Relaxed structures: LaYCu2Si2

In LaYCu2Si2, every Y atom was replaced by Ce, Dy or Er. Each began in the structure of LaYCu2Si2, and the atoms and the lattice relaxed within its symmetry.

LaYCu2Si2 (P-3m1), relaxed in PBEsol (our DFT code):
{"group": "P-3m1", "cell": {"a": 4.143, "c": 7.777}, "sites": [["Cu", "2d", "1/3", "2/3", 0.2728], ["La", "1a", 0, 0, 0], ["Si", "2d", "1/3", "2/3", 0.7342], ["Y", "1b", 0, 0, 0.5]]}

LaYCu2Si2 (P-3m1), relaxed in BEEF-vdW (VASP):
{"group": "P-3m1", "cell": {"a": 4.22, "c": 7.83}, "sites": [["Cu", "2d", "1/3", "2/3", 0.2742], ["La", "1a", 0, 0, 0], ["Si", "2d", "1/3", "2/3", 0.7346], ["Y", "1b", 0, 0, 0.5]]}

LaYCu2Si2 (P-3m1), relaxed in optB86b-vdW+U (VASP):
{"group": "P-3m1", "cell": {"a": 4.183, "c": 7.795}, "sites": [["Cu", "2d", "1/3", "2/3", 0.2733], ["La", "1a", 0, 0, 0], ["Si", "2d", "1/3", "2/3", 0.7346], ["Y", "1b", 0, 0, 0.5]]}

LaCeCu2Si2 (P-3m1), spin-polarized, relaxed in PBEsol (our DFT code):
{"group": "P-3m1", "cell": {"a": 4.135, "c": 8.03}, "sites": [["Ce", "1b", 0, 0, 0.5], ["Cu", "2d", "1/3", "2/3", 0.2623], ["La", "1a", 0, 0, 0], ["Si", "2d", "1/3", "2/3", 0.7348]]}

LaCeCu2Si2 (P-3m1), spin-polarized, relaxed in optB86b-vdW+U (VASP):
{"group": "P-3m1", "cell": {"a": 4.185, "c": 8.041}, "sites": [["Ce", "1b", 0, 0, 0.5], ["Cu", "2d", "1/3", "2/3", 0.2623], ["La", "1a", 0, 0, 0], ["Si", "2d", "1/3", "2/3", 0.7374]]}

LaCeCu2Si2 (P-3m1), spin-polarized, relaxed in r2SCAN (VASP):
{"group": "P-3m1", "cell": {"a": 4.196, "c": 8.245}, "sites": [["Ce", "1b", 0, 0, 0.5], ["Cu", "2d", "1/3", "2/3", 0.2573], ["La", "1a", 0, 0, 0], ["Si", "2d", "1/3", "2/3", 0.7447]]}

LaDyCu2Si2 (P-3m1), spin-polarized, relaxed in r2SCAN (VASP):
{"group": "P-3m1", "cell": {"a": 4.173, "c": 8.022}, "sites": [["Cu", "2d", "1/3", "2/3", 0.2695], ["Dy", "1b", 0, 0, 0.5], ["La", "1a", 0, 0, 0], ["Si", "2d", "1/3", "2/3", 0.7391]]}

LaErCu2Si2 (P-3m1), spin-polarized, relaxed in r2SCAN (VASP):
{"group": "P-3m1", "cell": {"a": 4.169, "c": 7.844}, "sites": [["Cu", "2d", "1/3", "2/3", 0.2776], ["Er", "1b", 0, 0, 0.5], ["La", "1a", 0, 0, 0], ["Si", "2d", "1/3", "2/3", 0.7329]]}
